Relaxed structures: InMn2AlGe2

The amount of Si in InMn2AlGe2 was varied, by putting it in place of one Ge atom (next to 1 Al, 4 In and 4 Mn) in cells of 24 and 12 atoms. In each cell the atoms and the lattice relaxed.

Si substituting for Ge (next to 1 Al, 4 In and 4 Mn) in InMn2AlGe2 (P4mm), 12.5% Si, spin-polarized, relaxed in PBE (VASP):
{"group": "I4mm", "cell": {"a": 7.982, "c": 12.192}, "sites": [["Al", "2a", 0, 0, 0.4064], ["Al", "2a", 0, 0, 0.8999], ["Al", "4b", 0, 0.5, 0.399], ["Ge", "2a", 0, 0, 0.1164], ["Ge", "4b", 0, 0.5, 0.1168], ["Ge", "8c", 0.2498, 0.2498, 0.3794], ["In", "8c", 0.2473, 0.2473, 0.593], ["Mn", "8d", 0, 0.248, 0.7536], ["Mn", "8d", 0, 0.2493, 0.254], ["Si", "2a", 0, 0, 0.6259]]}

Si substituting for Ge (next to 1 Al, 4 In and 4 Mn) in InMn2AlGe2 (P4mm), 25% Si, spin-polarized, relaxed in PBE (VASP):
12
Lattice="-3.9778 3.9778 0 -3.9778 -3.9778 0 3.9778 0 6.0736" pbc="T T T"
Mn -3.984 -1.989 0.036
Mn -5.967 -0.006 0.036
Mn -1.989 0.006 0.036
Mn -3.971 1.989 0.036
Ge -3.978 0 1.56
Ge 0 0 1.56
Al -1.989 1.989 1.806
Al -1.989 -1.989 1.894
In -3.978 0 4.159
In 0 0 4.159
Ge -1.989 1.989 4.449
Si -1.989 -1.989 4.564
